Tm3Fe2Ge3 (Cmcm)

The starting structure is Materials Project mp-1208100.

Method
VASP relaxed the atoms and the lattice in PBE, with PBE PAW potentials (Fe_pv, Ge_d, Tm_3), a 520 eV cutoff, Gaussian smearing of 0.1 eV and 7×7×2 k-points along the computed cell's own vectors. The spins are collinear and spin–orbit coupling is left out, so no moment has an orbital part. An atom's moment is the part within a sphere round it, so the atoms' moments needn't add up to the cell's. In a test, such moments on V to Ni lay typically 0.2 to 0.4 μB from measured ordered moments. In a test, a search of spin orders like the one below ended with antiparallel spins for three in four known antiferromagnets, and with parallel ones for seven in eight ferromagnets.

Computing times, on virtual CPUs of a shared server
Method | k-points | Work | Runs | Total CPU time
PBE (VASP) | 7×7×2 | 1 cell of 16 atoms, relaxed | 8 | 14 h
A total includes any relaxation, mostly from another method's geometry, and further runs for band edges, spin states, other properties or references, whose cells and meshes can differ.

The 4f electrons of Tm are frozen in the core, as in Tm³⁺, so no computed moment includes theirs. By Hund's rules the free ion has 7 μB, from spin and orbit together, and a crystal's field can lower that. The PBE formation energy is against the pure elements, each relaxed by the same method, and has no fitted corrections. In a test on known compounds, such values lay typically 0.05 eV per atom from measured enthalpies, and over 0.18 in one case of ten. It doesn't show whether the crystal is stable against other compounds.

Structure
The crystal is orthorhombic (Cmcm). Its 16-atom cell in JSON:
{"lattice_angstrom": [[2.0738, -5.2665, 0.0], [2.0738, 5.2665, 0.0], [0.0, 0.0, 13.6996]], "species": ["Fe", "Fe", "Fe", "Fe", "Ge", "Ge", "Ge", "Ge", "Ge", "Ge", "Tm", "Tm", "Tm", "Tm", "Tm", "Tm"], "fractional": [[0.785, 0.215, 0.583], [0.215, 0.785, 0.417], [0.215, 0.785, 0.083], [0.785, 0.215, 0.917], [0.3329, 0.6671, 0.25], [0.6671, 0.3329, 0.75], [0.6196, 0.3804, 0.0412], [0.3804, 0.6196, 0.9588], [0.3804, 0.6196, 0.5412], [0.6196, 0.3804, 0.4588], [0.6393, 0.3607, 0.25], [0.3607, 0.6393, 0.75], [0.9192, 0.0808, 0.112], [0.0808, 0.9192, 0.888], [0.0808, 0.9192, 0.612], [0.9192, 0.0808, 0.388]]}

Spin moments in μB, without the 4f electrons of Tm, in the same order of atoms:
PBE: 1.41 −1.41 1.41 −1.41 0.00 0.00 0.00 0.00 0.00 0.00 0.00 0.00 −0.05 0.05 −0.05 0.05

Results
Net spin moment of the 16-atom cell, without the 4f electrons of Tm: PBE gives 0.00 μB
Formation energy: PBE gives −0.627 eV/atom
Volume: PBE gives 18.70 Å³ per atom

In PBE the state given has antiparallel spins that cancel, and no gap or one of under 0.1 eV. Its spins started with sizes of 3 μB on Fe. The crystal was first relaxed from a start with parallel spins, and two other patterns of signs were then tried at that geometry. The lower lay 18 meV per atom of Fe below the first state, so it was relaxed in its turn and is the one given. The first had no atom with a moment of 0.1 μB or more, with a net moment of 0.00 μB for this cell. An order that wasn't tried may lie lower. The relaxation kept the symmetry of the atoms and their starting spins. Any distortions of under 0.02 Å were then averaged out.